Relaxed structures: Cs2SiF6

In Cs2SiF6, one Si atom in 4 was replaced by B, Al or Ga. All runs used one cell of 36 atoms, in which the atoms and the lattice relaxed.

B substituting for Si in Cs2SiF6 (Fm-3m), 1 in 4, spin-polarized, relaxed in r2SCAN (VASP):
{"group": "Pm-3m", "cell": {"a": 8.835}, "sites": [["B", "1a", 0, 0, 0], ["Cs", "8g", 0.2485, 0.2485, 0.2485], ["F", "6e", 0, 0, 0.1817], ["F", "6f", 0.1926, 0.5, 0.5], ["F", "12h", 0, 0.307, 0.5], ["Si", "3c", 0, 0.5, 0.5]]}

B substituting for Si in Cs2SiF6 (Fm-3m), 1 in 4, spin-polarized, relaxed in PBEsol (GPAW):
{"group": "Pm-3m", "cell": {"a": 8.817}, "sites": [["B", "1a", 0, 0, 0], ["Cs", "8g", 0.2482, 0.2482, 0.2482], ["F", "6e", 0, 0, 0.1823], ["F", "6f", 0.1947, 0.5, 0.5], ["F", "12h", 0, 0.3048, 0.5], ["Si", "3c", 0, 0.5, 0.5]]}

B substituting for Si in Cs2SiF6 (Fm-3m), 1 in 4, spin-polarized, relaxed in LDA (CP2K):
{"group": "Pm-3m", "cell": {"a": 8.594}, "sites": [["B", "1a", 0, 0, 0], ["Cs", "8g", 0.2484, 0.2484, 0.2484], ["F", "6e", 0, 0, 0.1854], ["F", "6f", 0.1967, 0.5, 0.5], ["F", "12h", 0, 0.3028, 0.5], ["Si", "3c", 0, 0.5, 0.5]]}

Ga substituting for Si in Cs2SiF6 (Fm-3m), 1 in 4, spin-polarized, relaxed in r2SCAN (VASP):
{"group": "Pm-3m", "cell": {"a": 8.895}, "sites": [["Cs", "8g", 0.2502, 0.2502, 0.2502], ["F", "6e", 0, 0, 0.2132], ["F", "6f", 0.1915, 0.5, 0.5], ["F", "12h", 0, 0.3086, 0.5], ["Ga", "1a", 0, 0, 0], ["Si", "3c", 0, 0.5, 0.5]]}

Ga substituting for Si in Cs2SiF6 (Fm-3m), 1 in 4, spin-polarized, relaxed in PBEsol (GPAW):
{"group": "Pm-3m", "cell": {"a": 8.87}, "sites": [["Cs", "8g", 0.249, 0.249, 0.249], ["F", "6e", 0, 0, 0.2168], ["F", "6f", 0.1937, 0.5, 0.5], ["F", "12h", 0, 0.3064, 0.5], ["Ga", "1a", 0, 0, 0], ["Si", "3c", 0, 0.5, 0.5]]}
